Relaxed structures: ZrV2

One point defect at a time was put into ZrV2: V-on-Zr antisite; H interstitial. The perfect cell has 24 atoms. Its lattice was held, and the atoms relaxed.

A neutral V-on-Zr antisite in ZrV2 (Fd-3m), 24-atom cell, relaxed in r2SCAN (VASP):
{"group": "P-43m", "cell": {"a": 7.336}, "sites": [["V", "1a", 0, 0, 0], ["V", "4e", 0.3735, 0.3735, 0.6265], ["V", "12i", 0.1181, 0.1181, 0.6365], ["Zr", "3c", 0, 0.5, 0.5], ["Zr", "4e", 0.2485, 0.2485, 0.2485]]}

A neutral V-on-Zr antisite in ZrV2 (Fd-3m), 24-atom cell, relaxed in PBEsol (VASP):
{"group": "P-43m", "cell": {"a": 7.257}, "sites": [["V", "1a", 0, 0, 0], ["V", "4e", 0.3742, 0.3742, 0.6258], ["V", "12i", 0.1196, 0.1196, 0.6346], ["Zr", "3c", 0, 0.5, 0.5], ["Zr", "4e", 0.2476, 0.2476, 0.2476]]}

A neutral H interstitial in ZrV2 (Fd-3m), 24-atom cell, relaxed in r2SCAN (VASP):
25
Lattice="-7.3363 0 0 0 0 7.3363 0 7.3363 0" pbc="T T T"
V -2.727 0.888 0.89
V -0.913 2.733 0.903
V -6.449 4.61 0.89
V -4.603 6.423 0.903
Zr -5.525 1.811 1.849
Zr -1.835 5.502 1.792
H -4.107 3.229 1.875
V -0.934 0.903 2.747
V -6.433 6.402 2.747
V -2.669 2.746 2.808
V -4.59 4.667 2.808
Zr -3.675 0.019 3.665
Zr -7.318 3.661 3.665
V -6.425 0.911 4.547
V -2.758 4.578 4.501
V -0.956 6.381 4.506
V -4.607 2.729 4.64
Zr -1.831 1.816 5.503
Zr -5.521 5.505 5.503
V -0.947 4.578 6.388
V -2.758 6.39 6.388
V -4.585 0.931 6.466
V -6.406 2.751 6.466
Zr -3.655 3.681 7.302
Zr -0.012 7.324 7.3

A neutral H interstitial in ZrV2 (Fd-3m), 24-atom cell, relaxed in PBEsol (VASP):
25
Lattice="-7.2574 0 0 0 0 7.2574 0 7.2574 0" pbc="T T T"
V -2.721 0.89 0.896
V -0.905 2.707 0.9
V -6.368 4.537 0.896
V -4.55 6.352 0.9
Zr -5.48 1.778 1.821
H -4.078 3.179 1.819
Zr -1.819 5.439 1.788
V -0.921 0.885 2.718
V -6.373 6.337 2.718
V -2.66 2.712 2.759
V -4.546 4.598 2.759
Zr -3.635 0.015 3.627
Zr -7.243 3.622 3.627
V -6.359 0.898 4.526
V -2.719 4.538 4.474
V -0.924 6.334 4.505
V -4.55 2.708 4.557
Zr -1.807 1.806 5.444
Zr -5.452 5.45 5.444
V -0.917 4.532 6.324
V -2.726 6.34 6.324
V -4.533 0.919 6.37
V -6.338 2.724 6.37
Zr -3.612 3.646 7.204
Zr -0.014 7.244 7.241
